Relaxed structures: MgCoGeO4

One point defect at a time was put into MgCoGeO4: O vacancy (next to 1 Co, 1 Ge and 2 Mg); Mg-on-Co antisite; Ge vacancy. The perfect cell has 28 atoms. Its lattice was held, and the atoms relaxed.

A neutral O vacancy (next to 1 Co, 1 Ge and 2 Mg) in MgCoGeO4 (Imma), 28-atom cell, spin-polarized, relaxed in PBEsol:
27
Lattice="-5.8706 0 0 0 -5.8799 0 0 0 8.3342" pbc="T T T"
O -4.466 -4.41 0.235
O -1.362 -4.41 0.246
Co -2.988 -1.47 0.902
O -5.835 -5.736 2.102
O -2.939 -5.731 2.117
Ge -4.388 -4.41 2.097
Ge -1.455 -4.41 2.079
O -5.835 -3.084 2.102
O -2.939 -3.088 2.117
Co -0.017 -1.47 3.266
O -1.523 -4.41 3.925
O -4.311 -4.41 3.979
Mg -2.893 -5.839 4.197
Mg -2.893 -2.981 4.197
O -1.591 -1.47 4.381
Co -0.02 -4.41 5.129
Ge -4.479 -1.47 6.083
O -2.883 -2.833 6.23
O -2.883 -0.107 6.23
O -0.086 -2.811 6.261
Ge -1.521 -1.47 6.291
O -0.086 -0.129 6.261
Co -2.913 -4.41 7.402
O -4.478 -1.47 7.999
O -1.391 -1.47 8.148
Mg -5.845 -2.931 8.323
Mg -5.845 -0.009 8.323

A neutral Mg-on-Co antisite in MgCoGeO4 (Imma), 28-atom cell, spin-polarized, relaxed in PBEsol:
28
Lattice="-5.8706 0 0 0 -5.8799 0 0 0 8.3342" pbc="T T T"
Mg 0 -2.935 0.007
Mg 0 -0.005 0.007
O -4.488 -4.41 0.225
O -1.382 -4.41 0.225
Co -2.935 -1.47 0.937
O -2.935 -5.725 2.081
O 0 -5.721 2.077
Ge -4.398 -4.41 2.087
Ge -1.473 -4.41 2.087
O -2.935 -3.095 2.081
O 0 -3.098 2.077
Co 0 -1.47 3.217
O -4.313 -4.41 3.931
O -1.557 -4.41 3.931
Mg -2.935 -2.94 4.157
Mg -2.935 0 4.157
O -4.327 -1.47 4.393
O -1.544 -1.47 4.393
Mg 0 -4.41 5.091
O -2.935 -2.786 6.242
O -2.935 -0.154 6.242
O 0 -2.775 6.269
Ge -4.409 -1.47 6.258
Ge -1.461 -1.47 6.258
O 0 -0.165 6.269
Co -2.935 -4.41 7.412
O -4.481 -1.47 8.116
O -1.39 -1.47 8.116

A neutral Ge vacancy in MgCoGeO4 (Imma), 28-atom cell, spin-polarized, relaxed in PBEsol:
27
Lattice="-5.8706 0 0 0 -5.8799 0 0 0 8.3342" pbc="T T T"
Mg -5.768 -5.877 0.092
Mg -5.768 -2.943 0.092
O -1.327 -4.41 0.171
Co -2.848 -1.47 1.038
O -2.773 -5.832 2.042
O -2.773 -2.988 2.042
O -0.162 -5.831 2.127
Ge -1.469 -4.41 2.083
O -0.162 -2.989 2.127
Co -0.088 -1.47 3.126
O -1.608 -4.41 3.997
Mg -3.038 -5.877 4.076
Mg -3.038 -2.943 4.076
O -4.365 -4.41 4.392
O -4.412 -1.47 4.359
O -1.559 -1.47 4.361
Co -0.066 -4.41 5.059
O -2.914 -2.769 6.21
O -2.914 -0.171 6.21
O -0.021 -2.769 6.291
Ge -4.403 -1.47 6.25
Ge -1.467 -1.47 6.25
O -0.021 -0.171 6.291
Co -2.87 -4.41 7.439
O -4.44 -4.41 8.111
O -4.394 -1.47 8.142
O -1.376 -1.47 8.14
